Relaxed structures: TaNiGe

In TaNiGe, every Ta atom was replaced by Ti, V, Nb or Hf. Each began in the structure of TaNiGe, and the atoms and the lattice relaxed within its symmetry.

TaNiGe (P4/nmm), relaxed in optB88-vdW (VASP):
{"group": "P4/nmm", "origin": 2, "cell": {"a": 3.644, "c": 6.571}, "sites": [["Ge", "2c", 0.25, 0.25, 0.2346], ["Ni", "2a", 0.25, 0.75, 0], ["Ta", "2c", 0.25, 0.25, 0.6395]]}

TiNiGe (P4/nmm), relaxed in r2SCAN (VASP):
{"group": "P4/nmm", "origin": 2, "cell": {"a": 3.666, "c": 6.226}, "sites": [["Ge", "2c", 0.25, 0.25, 0.2545], ["Ni", "2a", 0.25, 0.75, 0], ["Ti", "2c", 0.25, 0.25, 0.6749]]}

TiNiGe (P4/nmm), relaxed in PBEsol (GPAW):
{"group": "P4/nmm", "origin": 2, "cell": {"a": 3.643, "c": 6.202}, "sites": [["Ge", "2c", 0.25, 0.25, 0.2557], ["Ni", "2a", 0.25, 0.75, 0], ["Ti", "2c", 0.25, 0.25, 0.6738]]}

VNiGe (P4/nmm), relaxed in PBEsol (GPAW):
{"group": "P4/nmm", "origin": 2, "cell": {"a": 3.507, "c": 6.249}, "sites": [["Ge", "2c", 0.25, 0.25, 0.2538], ["Ni", "2a", 0.25, 0.75, 0], ["V", "2c", 0.25, 0.25, 0.6484]]}

NbNiGe (P4/nmm), relaxed in PBEsol (GPAW):
{"group": "P4/nmm", "origin": 2, "cell": {"a": 3.607, "c": 6.476}, "sites": [["Ge", "2c", 0.25, 0.25, 0.2358], ["Nb", "2c", 0.25, 0.25, 0.6441], ["Ni", "2a", 0.25, 0.75, 0]]}

HfNiGe (P4/nmm), relaxed in r2SCAN (VASP):
{"group": "P4/nmm", "origin": 2, "cell": {"a": 3.806, "c": 6.344}, "sites": [["Ge", "2c", 0.25, 0.25, 0.241], ["Hf", "2c", 0.25, 0.25, 0.6775], ["Ni", "2a", 0.25, 0.75, 0]]}

HfNiGe (P4/nmm), relaxed in PBEsol (GPAW):
{"group": "P4/nmm", "origin": 2, "cell": {"a": 3.793, "c": 6.336}, "sites": [["Ge", "2c", 0.25, 0.25, 0.2403], ["Hf", "2c", 0.25, 0.25, 0.6754], ["Ni", "2a", 0.25, 0.75, 0]]}

HfNiGe (P4/nmm), relaxed in optB88-vdW (VASP):
{"group": "P4/nmm", "origin": 2, "cell": {"a": 3.852, "c": 6.377}, "sites": [["Ge", "2c", 0.25, 0.25, 0.2459], ["Hf", "2c", 0.25, 0.25, 0.6804], ["Ni", "2a", 0.25, 0.75, 0]]}

HfNiGe (P4/nmm), held on the lattice of TaNiGe, relaxed in r2SCAN (VASP):
{"group": "P4/nmm", "origin": 2, "cell": {"a": 3.61, "c": 6.495}, "sites": [["Ge", "2c", 0.25, 0.25, 0.2395], ["Hf", "2c", 0.25, 0.25, 0.661], ["Ni", "2a", 0.25, 0.75, 0]]}

HfNiGe (P4/nmm), held on the lattice of TaNiGe, relaxed in PBEsol (GPAW):
{"group": "P4/nmm", "origin": 2, "cell": {"a": 3.604, "c": 6.466}, "sites": [["Ge", "2c", 0.25, 0.25, 0.2395], ["Hf", "2c", 0.25, 0.25, 0.6601], ["Ni", "2a", 0.25, 0.75, 0]]}
